Hf3Zr2CN4 (R3m)

The starting structure is that of HfN (Fm-3m), with 2/5 of the Hf replaced by Zr and 1/5 of the N replaced by C in one ordered arrangement.

Method
VASP relaxed the cell in PBEsol, with PBE PAW potentials (C, N, Zr_sv, Hf_pv), a 520 eV cutoff, Gaussian smearing of 0.1 eV. A copy was also relaxed with the machine-learned potential MACE-MPA-0.

Computing times, on virtual CPUs of a shared server
Method | k-points | One run
PBEsol (VASP) | 11×11×11 | 3.4 min on 4 CPUs
MACE-MPA-0 | n/a | under 1 s on 1 CPU
One run is the wall time to compute the 10-atom cell from scratch, at fixed geometry with those k-points, plus any analysis of its bands, orbitals and charges, which differs between methods.

The formation energy's elemental references include diamond-cubic C. The density of states is a broadened average over interpolated bands, and can be 20% or more from the value at the Fermi level itself. The k-mesh alone can make changes of about 3% in the density of states, so its trend here is hardly resolved.

Structure
The crystal is trigonal (R3m). Its primitive cell in extended XYZ format, in Å:
10
Lattice="-3.2128 0 0 -1.6064 0 -2.7823 1.6064 -13.0987 0.9274" pbc="T T T"
C -1.606 -6.563 -0.927
N -3.213 -1.311 -1.855
N 0 -3.94 0
N -3.213 -9.21 -1.855
N 0 -11.722 0
Zr -3.213 -13.092 -1.855
Zr -1.606 -2.604 -0.927
Hf -3.213 -5.261 -1.855
Hf 0 -7.852 0
Hf -1.606 -10.487 -0.927

Properties
Property | Method and value
Formation energy (eV/atom) | PBEsol gives −1.809, MACE-MPA-0 gives −1.652
Volume per atom (Å³) | PBEsol gives 11.71, MACE-MPA-0 gives 12.02
Bulk modulus (GPa) | MACE-MPA-0 gives 263
Density of states at E_F (states/eV per atom) | PBEsol gives 0.31

It has no band gap in PBEsol, and the states at the Fermi level are mainly Zr d and Hf d.

Stability
At 0 K, MACE-MPA-0 finds no imaginary vibration in a supercell of 40 atoms.